Relaxed structures: Ga8Te3S5

In Ga8Te3S5, one S atom in 10 (site 4 of 5) was replaced by P, Se or Br. All runs used one cell of 32 atoms, in which the atoms and the lattice relaxed.

Ga8Te3S5 (P1), relaxed in rVV10:
32
Lattice="-1.2807 -3.864 6.5494 -1.2763 3.8634 6.5499 -15.212 1.9228 -6.3401" pbc="T T T"
S -13.849 1.922 -3.821
Ga -13.276 1.923 -1.523
Ga -10.86 1.921 -0.98
Te -14.87 -0.008 -0.634
Te -14.868 3.855 -0.634
Te -6.655 1.935 -0.143
S -10.111 -0.013 0.316
Ga -5.471 0.001 1.203
Ga -3.043 0 1.678
Ga -13.953 -0.01 1.885
Ga -13.951 3.854 1.885
Ga -11.505 -0.012 2.319
Ga -11.503 3.852 2.319
S -15.128 1.922 2.728
Te -7.274 0.003 3.124
Te -7.272 3.866 3.124
S -10.715 -1.945 3.586
S -10.713 1.919 3.586
S -2.515 0 4.056
Ga -6.128 -1.931 4.493
Ga -6.125 1.933 4.493
Ga -3.705 -1.932 4.97
Ga -14.554 1.923 5.027
Ga -3.703 1.931 4.97
Ga -12.139 1.921 5.57
Te -7.933 1.934 6.406
S -11.39 -0.013 6.866
S -3.118 -1.932 7.345
S -3.115 1.932 7.346
Ga -6.75 0.001 7.753
Ga -4.321 0 8.228
S -3.793 0 10.606

Ga8Te3S5 (P1), relaxed in r2SCAN+D3(BJ):
32
Lattice="-1.2494 -3.7789 6.4064 -1.2472 3.7785 6.4066 -15.2677 1.8851 -6.2825" pbc="T T T"
S -13.846 1.889 -3.801
Ga -13.273 1.889 -1.55
Ga -10.904 1.888 -1.017
Te -14.842 0 -0.681
Te -14.841 3.779 -0.681
Te -6.618 1.887 -0.165
S -10.167 -0.002 0.25
Ga -5.456 -0.003 1.156
Ga -3.077 -0.004 1.622
Ga -13.938 -0.001 1.786
Ga -13.937 3.778 1.786
Ga -11.536 -0.002 2.209
Ga -11.535 3.777 2.209
S -15.094 1.889 2.605
Te -7.225 -0.002 3.036
Te -7.223 3.776 3.036
S -10.758 -1.892 3.45
S -10.757 1.887 3.45
S -2.544 -0.004 3.948
Ga -6.088 -1.893 4.374
Ga -6.086 1.886 4.374
Ga -3.711 -1.894 4.84
Ga -3.71 1.885 4.84
Ga -14.521 1.889 4.856
Ga -12.152 1.888 5.389
Te -7.866 1.887 6.241
S -11.415 -0.002 6.657
S -3.142 -1.894 7.164
S -3.141 1.885 7.164
Ga -6.705 -0.003 7.563
Ga -4.326 -0.005 8.028
S -3.792 -0.004 10.354

Ga8Te3S5 (P1), relaxed in HSE06+D3(BJ):
32
Lattice="-1.2328 -3.7427 6.3485 -1.2329 3.7409 6.3473 -14.8958 1.8722 -6.1894" pbc="T T T"
S -13.589 1.881 -3.742
Ga -12.977 1.88 -1.512
Ga -10.609 1.88 -0.978
Te -14.542 0.009 -0.645
Te -14.542 3.751 -0.646
Te -6.535 1.862 -0.165
S -9.873 0.01 0.286
Ga -5.355 -0.009 1.146
Ga -2.975 -0.01 1.611
Ga -13.65 0.009 1.805
Ga -13.65 3.75 1.804
Ga -11.246 0.009 2.225
Ga -11.246 3.751 2.225
S -14.822 1.88 2.606
Te -7.127 -0.009 3.008
Te -7.127 3.733 3.007
S -10.447 -1.862 3.452
S -10.447 1.88 3.452
S -2.435 -0.009 3.917
Ga -5.979 -1.88 4.34
Ga -5.979 1.862 4.34
Ga -3.602 -1.88 4.803
Ga -14.209 1.879 4.836
Ga -3.602 1.862 4.803
Ga -11.842 1.879 5.37
Te -7.768 1.861 6.183
S -11.106 0.009 6.634
S -3.019 -1.882 7.109
S -3.019 1.86 7.109
Ga -6.588 -0.01 7.494
Ga -4.208 -0.011 7.959
S -3.667 -0.01 10.265

P substituting for S (site 4 of 5) in Ga8Te3S5 (P1), 1 in 10, spin-polarized, relaxed in rVV10:
32
Lattice="-1.2806 -3.8493 6.5257 -1.2682 3.8458 6.526 -15.1685 1.899 -6.3185" pbc="T T T"
S -13.835 1.905 -3.807
Ga -13.269 1.905 -1.513
Ga -10.851 1.9 -0.968
Te -14.873 -0.018 -0.637
Te -14.866 3.832 -0.637
Te -6.664 1.915 -0.16
S -10.085 -0.026 0.322
Ga -5.396 -0.004 1.198
Ga -2.967 -0.007 1.772
Ga -13.939 -0.024 1.87
Ga -13.933 3.828 1.871
Ga -11.49 -0.026 2.313
Ga -11.484 3.823 2.313
S -15.105 1.903 2.719
Te -7.275 0 3.1
Te -7.298 3.846 3.102
S -10.698 -1.951 3.584
S -10.689 1.896 3.58
P -2.346 -0.008 4.071
Ga -6.065 -1.939 4.48
Ga -6.059 1.931 4.482
Ga -3.619 -1.848 4.904
Ga -3.613 1.833 4.906
Ga -14.537 1.903 5.015
Ga -12.118 1.899 5.557
Te -7.942 1.93 6.367
S -11.359 -0.029 6.848
S -3.143 -1.933 7.297
S -3.134 1.915 7.298
Ga -6.727 -0.004 7.723
Ga -4.287 -0.007 8.198
S -3.81 -0.01 10.56

P substituting for S (site 4 of 5) in Ga8Te3S5 (P1), 1 in 10, spin-polarized, relaxed in r2SCAN+D3(BJ):
32
Lattice="-1.2542 -3.7706 6.3915 -1.2463 3.7673 6.3911 -15.1423 1.8696 -6.2392" pbc="T T T"
S -13.772 1.876 -3.776
Ga -13.215 1.875 -1.526
Ga -10.844 1.872 -0.989
Te -14.787 -0.009 -0.667
Te -14.783 3.76 -0.667
Te -6.594 1.875 -0.167
S -10.094 -0.013 0.274
Ga -5.361 -0.006 1.167
Ga -2.98 -0.007 1.721
Ga -13.872 -0.013 1.791
Ga -13.869 3.76 1.791
Ga -11.471 -0.014 2.223
Ga -11.467 3.756 2.223
S -15.017 1.874 2.618
Te -7.199 -0.002 3.029
Te -7.218 3.765 3.03
S -10.697 -1.899 3.468
S -10.692 1.87 3.466
P -2.376 -0.008 3.976
Ga -6.005 -1.899 4.376
Ga -6.001 1.889 4.379
Ga -3.607 -1.817 4.8
Ga -3.603 1.803 4.801
Ga -14.459 1.873 4.87
Ga -12.088 1.871 5.403
Te -7.849 1.887 6.224
S -11.343 -0.016 6.665
S -3.152 -1.895 7.139
S -3.145 1.877 7.14
Ga -6.656 -0.005 7.557
Ga -4.267 -0.007 8.022
S -3.799 -0.009 10.335

Se substituting for S (site 4 of 5) in Ga8Te3S5 (P1), 1 in 10, relaxed in rVV10:
32
Lattice="-1.2603 -3.871 6.5791 -1.2541 3.8701 6.5798 -15.2705 1.9224 -6.4305" pbc="T T T"
S -13.88 1.919 -3.842
Ga -13.306 1.919 -1.541
Ga -10.887 1.916 -1.003
Te -14.888 -0.021 -0.636
Te -14.884 3.862 -0.636
Te -6.686 1.946 -0.183
S -10.135 -0.02 0.294
Ga -5.496 0.005 1.15
Ga -3.065 0.003 1.587
Ga -13.965 -0.017 1.885
Ga -13.964 3.854 1.886
Ga -11.513 -0.019 2.311
Ga -11.513 3.851 2.312
S -15.14 1.918 2.733
Te -7.266 0.006 3.106
Te -7.298 3.877 3.1
S -10.73 -1.956 3.58
S -10.722 1.915 3.578
Se -2.382 0.003 4.034
Ga -6.138 -1.943 4.476
Ga -6.136 1.951 4.476
Ga -3.717 -1.968 4.956
Ga -14.554 1.92 5.031
Ga -3.714 1.973 4.956
Ga -12.138 1.917 5.574
Te -7.944 1.937 6.397
S -11.397 -0.02 6.873
S -3.123 -1.935 7.317
S -3.12 1.941 7.317
Ga -6.759 0.005 7.749
Ga -4.325 0.003 8.217
S -3.772 0.002 10.602

Se substituting for S (site 4 of 5) in Ga8Te3S5 (P1), 1 in 10, relaxed in r2SCAN+D3(BJ):
32
Lattice="-1.229 -3.788 6.4287 -1.2294 3.7884 6.4288 -15.3274 1.895 -6.3589" pbc="T T T"
S -13.876 1.889 -3.819
Ga -13.305 1.889 -1.565
Ga -10.933 1.886 -1.038
Te -14.863 -0.009 -0.683
Te -14.862 3.787 -0.683
Te -6.648 1.907 -0.199
S -10.194 -0.008 0.228
Ga -5.482 0.009 1.109
Ga -3.097 0.006 1.539
Ga -13.952 -0.006 1.786
Ga -13.952 3.783 1.786
Ga -11.547 -0.007 2.2
Ga -11.548 3.78 2.201
S -15.107 1.889 2.607
Te -7.218 0.009 3.018
Te -7.25 3.798 3.011
S -10.774 -1.902 3.44
S -10.769 1.885 3.439
Se -2.428 0.007 3.928
Ga -6.1 -1.896 4.354
Ga -6.101 1.913 4.354
Ga -3.725 -1.92 4.825
Ga -3.725 1.932 4.825
Ga -14.527 1.89 4.859
Ga -12.156 1.887 5.389
Te -7.877 1.9 6.23
S -11.427 -0.008 6.656
S -3.151 -1.889 7.136
S -3.151 1.903 7.136
Ga -6.715 0.009 7.554
Ga -4.33 0.007 8.012
S -3.782 0.007 10.343

Br substituting for S (site 4 of 5) in Ga8Te3S5 (P1), 1 in 10, relaxed in rVV10:
32
Lattice="-1.2762 -3.9042 6.6244 -1.2717 3.8918 6.6179 -15.1989 1.9453 -6.4198" pbc="T T T"
S -13.82 1.948 -3.829
Ga -13.237 1.948 -1.522
Ga -10.818 1.936 -0.982
Te -14.811 -0.005 -0.601
Te -14.809 3.902 -0.603
Te -6.707 1.967 -0.162
S -10.092 -0.013 0.329
Ga -5.539 0 1.164
Ga -3.062 0.007 1.433
Ga -13.926 -0.008 1.945
Ga -13.923 3.89 1.942
Ga -11.466 -0.014 2.361
Ga -11.464 3.883 2.358
S -15.1 1.942 2.784
Te -7.289 -0.008 3.14
Te -7.301 3.887 3.113
S -10.684 -1.962 3.631
S -10.679 1.935 3.628
Br -2.421 -0.006 4.057
Ga -6.188 -1.969 4.522
Ga -6.18 1.948 4.512
Ga -3.772 -2.143 5.105
Ga -14.511 1.942 5.088
Ga -3.771 2.132 5.09
Ga -12.093 1.93 5.636
Te -7.965 1.916 6.457
S -11.369 -0.016 6.949
S -3.071 -1.948 7.411
S -3.078 1.942 7.391
Ga -6.753 -0.014 7.814
Ga -4.309 -0.006 8.298
S -3.742 -0.017 10.702

Br substituting for S (site 4 of 5) in Ga8Te3S5 (P1), 1 in 10, relaxed in r2SCAN+D3(BJ):
32
Lattice="-1.2648 -3.8291 6.486 -1.2587 3.7991 6.4695 -15.2002 1.9088 -6.3117" pbc="T T T"
S -13.781 1.904 -3.802
Ga -13.206 1.897 -1.543
Ga -10.838 1.894 -1.003
Te -14.755 -0.008 -0.64
Te -14.75 3.806 -0.647
Te -6.651 1.917 -0.157
S -10.132 -0.013 0.282
Ga -5.465 -0.01 1.096
Ga -3.072 0.022 1.366
Ga -13.891 -0.019 1.858
Ga -13.888 3.795 1.852
Ga -11.483 -0.019 2.271
Ga -11.48 3.794 2.264
S -15.044 1.888 2.672
Te -7.249 3.781 3.046
Te -7.124 -0.062 3.08
S -10.72 -1.926 3.52
S -10.715 1.885 3.512
Br -2.575 -0.017 3.975
Ga -6.136 1.898 4.422
Ga -6.12 -2 4.472
Ga -14.47 1.884 4.932
Ga -3.786 -2.14 5.048
Ga -3.862 2.262 5.079
Ga -12.1 1.882 5.474
Te -7.903 1.859 6.307
S -11.4 -0.027 6.758
S -3.094 -1.922 7.268
S -3.106 1.902 7.257
Ga -6.712 -0.025 7.654
Ga -4.31 -0.004 8.137
S -3.76 -0.018 10.489

Br substituting for S (site 4 of 5) in Ga8Te3S5 (P1), 1 in 10, relaxed in HSE06+D3(BJ):
32
Lattice="-1.2445 -3.7754 6.4064 -1.246 3.7824 6.4102 -14.8409 1.889 -6.2077" pbc="T T T"
S -13.53 1.889 -3.736
Ga -12.925 1.888 -1.495
Ga -10.559 1.891 -0.951
Te -14.477 0.002 -0.605
Te -14.475 3.777 -0.605
Te -6.561 1.914 -0.145
S -9.847 0.003 0.322
Ga -5.379 0.003 1.109
Ga -2.98 -0.003 1.297
Ga -13.609 0.003 1.867
Ga -13.611 3.782 1.869
Ga -11.201 0.006 2.287
Ga -11.205 3.784 2.289
S -14.779 1.892 2.67
Te -7.149 3.787 3.017
Te -7.038 0.013 3.075
S -10.42 -1.884 3.513
S -10.421 1.894 3.517
Br -2.485 -0.007 3.922
Ga -6.02 -1.932 4.413
Ga -6.018 1.954 4.419
Ga -14.177 1.895 4.912
Ga -3.697 -2.163 4.989
Ga -3.691 2.15 4.985
Ga -11.81 1.899 5.456
Te -7.806 1.874 6.264
S -11.103 0.008 6.726
S -2.973 -1.891 7.184
S -2.974 1.897 7.183
Ga -6.578 0.006 7.576
Ga -4.175 0.002 8.042
S -3.628 0.003 10.377
